Relaxed structures: Mg5Ni

In Mg5Ni, one Ni atom in 6 was replaced by Co or Pt. All runs used one cell of 36 atoms, in which the atoms and the lattice relaxed.

Mg5Ni (P-62m), relaxed in r2SCAN:
{"group": "P-62m", "cell": {"a": 5.246, "c": 4.766}, "sites": [["Mg", "2c", "1/3", "2/3", 0], ["Mg", "3g", 0, 0.6887, 0.5], ["Ni", "1a", 0, 0, 0]]}

Mg5Ni (P-62m), relaxed in PBEsol:
{"group": "P-62m", "cell": {"a": 5.242, "c": 4.737}, "sites": [["Mg", "2c", "1/3", "2/3", 0], ["Mg", "3g", 0, 0.3108, 0.5], ["Ni", "1a", 0, 0, 0]]}

Mg5Ni (P-62m), relaxed in HSE06:
{"group": "P-62m", "cell": {"a": 5.271, "c": 4.776}, "sites": [["Mg", "2c", "1/3", "2/3", 0], ["Mg", "3g", 0, 0.311, 0.5], ["Ni", "1a", 0, 0, 0]]}

Mg5Ni (P-62m), relaxed in HSE12:
{"group": "P-62m", "cell": {"a": 5.266, "c": 4.775}, "sites": [["Mg", "2c", "1/3", "2/3", 0], ["Mg", "3g", 0, 0.311, 0.5], ["Ni", "1a", 0, 0, 0]]}

Co substituting for Ni in Mg5Ni (P-62m), 1 in 6, spin-polarized, relaxed in r2SCAN:
{"group": "P-6m2", "cell": {"a": 9.086, "c": 9.572}, "sites": [["Co", "1a", 0, 0, 0], ["Mg", "6l", 0.3335, 0.0012, 0], ["Mg", "6m", 0.001, 0.3346, 0.5], ["Mg", "6n", 0.2086, 0.1043, 0.2541], ["Mg", "6n", 0.2292, 0.4585, 0.249], ["Mg", "6n", 0.5629, 0.1258, 0.25], ["Ni", "1b", 0, 0, 0.5], ["Ni", "1c", "1/3", "2/3", 0], ["Ni", "1d", "1/3", "2/3", 0.5], ["Ni", "1e", "2/3", "1/3", 0], ["Ni", "1f", "2/3", "1/3", 0.5]]}

Co substituting for Ni in Mg5Ni (P-62m), 1 in 6, spin-polarized, relaxed in PBEsol:
{"group": "P-6m2", "cell": {"a": 9.078, "c": 9.467}, "sites": [["Co", "1a", 0, 0, 0], ["Mg", "6l", 0.3325, 0.0006, 0], ["Mg", "6m", 0.333, 0.0002, 0.5], ["Mg", "6n", 0.2066, 0.1033, 0.2492], ["Mg", "6n", 0.2296, 0.4592, 0.2497], ["Mg", "6n", 0.563, 0.1259, 0.2501], ["Ni", "1b", 0, 0, 0.5], ["Ni", "1c", "1/3", "2/3", 0], ["Ni", "1d", "1/3", "2/3", 0.5], ["Ni", "1e", "2/3", "1/3", 0], ["Ni", "1f", "2/3", "1/3", 0.5]]}

Co substituting for Ni in Mg5Ni (P-62m), 1 in 6, spin-polarized, relaxed in HSE06:
{"group": "P-6m2", "cell": {"a": 9.132, "c": 9.636}, "sites": [["Co", "1a", 0, 0, 0], ["Mg", "6l", 0.3352, 0.0015, 0], ["Mg", "6m", 0.0021, 0.3366, 0.5], ["Mg", "6n", 0.2101, 0.1051, 0.2579], ["Mg", "6n", 0.2294, 0.4587, 0.2486], ["Mg", "6n", 0.5631, 0.1261, 0.2501], ["Ni", "1b", 0, 0, 0.5], ["Ni", "1c", "1/3", "2/3", 0], ["Ni", "1d", "1/3", "2/3", 0.5], ["Ni", "1e", "2/3", "1/3", 0], ["Ni", "1f", "2/3", "1/3", 0.5]]}

Co substituting for Ni in Mg5Ni (P-62m), 1 in 6, spin-polarized, relaxed in HSE12:
{"group": "P-6m2", "cell": {"a": 9.128, "c": 9.633}, "sites": [["Co", "1a", 0, 0, 0], ["Mg", "6l", 0.3355, 0.0016, 0], ["Mg", "6m", 0.0022, 0.3368, 0.5], ["Mg", "6n", 0.2102, 0.1051, 0.2583], ["Mg", "6n", 0.2294, 0.4588, 0.2485], ["Mg", "6n", 0.5631, 0.1262, 0.2501], ["Ni", "1b", 0, 0, 0.5], ["Ni", "1c", "1/3", "2/3", 0], ["Ni", "1d", "1/3", "2/3", 0.5], ["Ni", "1e", "2/3", "1/3", 0], ["Ni", "1f", "2/3", "1/3", 0.5]]}

Pt substituting for Ni in Mg5Ni (P-62m), 1 in 6, relaxed in r2SCAN:
{"group": "P-6m2", "cell": {"a": 9.084, "c": 9.533}, "sites": [["Mg", "6l", 0.0006, 0.333, 0], ["Mg", "6m", 0.3336, 0.0002, 0.5], ["Mg", "6n", 0.2077, 0.1038, 0.2504], ["Mg", "6n", 0.2298, 0.4596, 0.251], ["Mg", "6n", 0.5628, 0.1257, 0.2496], ["Ni", "1b", 0, 0, 0.5], ["Ni", "1c", "1/3", "2/3", 0], ["Ni", "1d", "1/3", "2/3", 0.5], ["Ni", "1e", "2/3", "1/3", 0], ["Ni", "1f", "2/3", "1/3", 0.5], ["Pt", "1a", 0, 0, 0]]}

Pt substituting for Ni in Mg5Ni (P-62m), 1 in 6, relaxed in PBEsol:
{"group": "P-6m2", "cell": {"a": 9.075, "c": 9.48}, "sites": [["Mg", "6l", 0.0006, 0.333, 0], ["Mg", "6m", 0.3337, 0.0001, 0.5], ["Mg", "6n", 0.2075, 0.1038, 0.2507], ["Mg", "6n", 0.2299, 0.4598, 0.2509], ["Mg", "6n", 0.563, 0.1259, 0.2496], ["Ni", "1b", 0, 0, 0.5], ["Ni", "1c", "1/3", "2/3", 0], ["Ni", "1d", "1/3", "2/3", 0.5], ["Ni", "1e", "2/3", "1/3", 0], ["Ni", "1f", "2/3", "1/3", 0.5], ["Pt", "1a", 0, 0, 0]]}

Pt substituting for Ni in Mg5Ni (P-62m), 1 in 6, relaxed in HSE06:
{"group": "P-6m2", "cell": {"a": 9.127, "c": 9.547}, "sites": [["Mg", "6l", 0.0007, 0.3327, 0], ["Mg", "6m", 0.3336, 0.0002, 0.5], ["Mg", "6n", 0.2074, 0.1037, 0.2502], ["Mg", "6n", 0.2299, 0.4598, 0.251], ["Mg", "6n", 0.5629, 0.1258, 0.2495], ["Ni", "1b", 0, 0, 0.5], ["Ni", "1c", "1/3", "2/3", 0], ["Ni", "1d", "1/3", "2/3", 0.5], ["Ni", "1e", "2/3", "1/3", 0], ["Ni", "1f", "2/3", "1/3", 0.5], ["Pt", "1a", 0, 0, 0]]}

Pt substituting for Ni in Mg5Ni (P-62m), 1 in 6, relaxed in HSE12:
{"group": "P-6m2", "cell": {"a": 9.117, "c": 9.548}, "sites": [["Mg", "6l", 0.0006, 0.3327, 0], ["Mg", "6m", 0.3335, 0.0002, 0.5], ["Mg", "6n", 0.2074, 0.1037, 0.2501], ["Mg", "6n", 0.2299, 0.4597, 0.251], ["Mg", "6n", 0.5629, 0.1258, 0.2495], ["Ni", "1b", 0, 0, 0.5], ["Ni", "1c", "1/3", "2/3", 0], ["Ni", "1d", "1/3", "2/3", 0.5], ["Ni", "1e", "2/3", "1/3", 0], ["Ni", "1f", "2/3", "1/3", 0.5], ["Pt", "1a", 0, 0, 0]]}
